Relaxed structures: NaS

The amount of Cl in NaS was varied, by putting it in place of one S atom (site 2 of 2) in cells of 36, 24 and 12 atoms. In each cell the atoms and the lattice relaxed.

NaS (P-62m), relaxed in PBEsol (VASP):
{"group": "P-62m", "cell": {"a": 7.589, "c": 5.268}, "sites": [["Na", "3f", 0, 0.3113, 0], ["Na", "3g", 0, 0.6446, 0.5], ["S", "2e", 0, 0, 0.2982], ["S", "4h", "1/3", "2/3", 0.2036]]}

Cl substituting for S (site 2 of 2) in NaS (P-62m), 5.56% Cl, relaxed in PBEsol (VASP):
{"group": "R3", "cell": {"a": 12.983, "c": 16.332}, "sites": [["Cl", "3a", 0, 0, 0.5833], ["Na", "9b", 0.093, 0.8813, 0.674], ["Na", "9b", 0.0941, 0.8825, 0.9997], ["Na", "9b", 0.1, 0.8717, 0.3303], ["Na", "9b", 0.205, 0.4383, 0.5031], ["Na", "9b", 0.2117, 0.0942, 0.1669], ["Na", "9b", 0.2117, 0.093, 0.4927], ["S", "3a", 0, 0, 0.0833], ["S", "3a", 0, 0, 0.262], ["S", "3a", 0, 0, 0.3955], ["S", "3a", 0, 0, 0.7711], ["S", "3a", 0, 0, 0.9046], ["S", "9b", 0.0003, 0.3353, 0.3978], ["S", "9b", 0.0017, 0.6713, 0.5656], ["S", "9b", 0.0019, 0.6683, 0.1022], ["S", "9b", 0.0047, 0.3363, 0.2678]]}

Cl substituting for S (site 2 of 2) in NaS (P-62m), 8.33% Cl, relaxed in PBEsol (VASP):
24
Lattice="7.5611 0 0 -3.7805 6.5481 0 0 0 10.5721" pbc="T T T"
S 3.781 2.183 1.082
Cl 0 4.365 1.321
S 0 0 1.561
Na 4.902 0.051 2.73
Na 1.374 2.278 2.73
Na 5.066 4.219 2.73
S 0 0 3.695
S 0 4.365 4.139
S 3.781 2.183 4.235
Na -1.13 2.108 5.322
Na 2.52 4.516 5.322
Na -1.39 6.473 5.322
S 3.781 2.183 6.362
S 0 4.365 6.609
S 0 0 6.852
Na 4.911 0.076 7.893
Na 1.391 2.257 7.893
Na 5.04 4.215 7.893
S 0 0 8.98
S 0 4.365 9.075
S 3.781 2.183 9.52
Na -1.12 2.132 10.485
Na 2.494 4.512 10.485
Na -1.374 6.452 10.485

Cl substituting for S (site 2 of 2) in NaS (P-62m), 16.7% Cl, spin-polarized, relaxed in PBEsol (VASP):
{"group": "P-3", "cell": {"a": 7.478, "c": 5.497}, "sites": [["Cl", "1a", 0, 0, 0], ["Na", "6g", 0.0265, 0.6838, 0.2604], ["S", "1b", 0, 0, 0.5], ["S", "2d", "1/3", "2/3", 0.5622], ["S", "2d", "1/3", "2/3", 0.951]]}
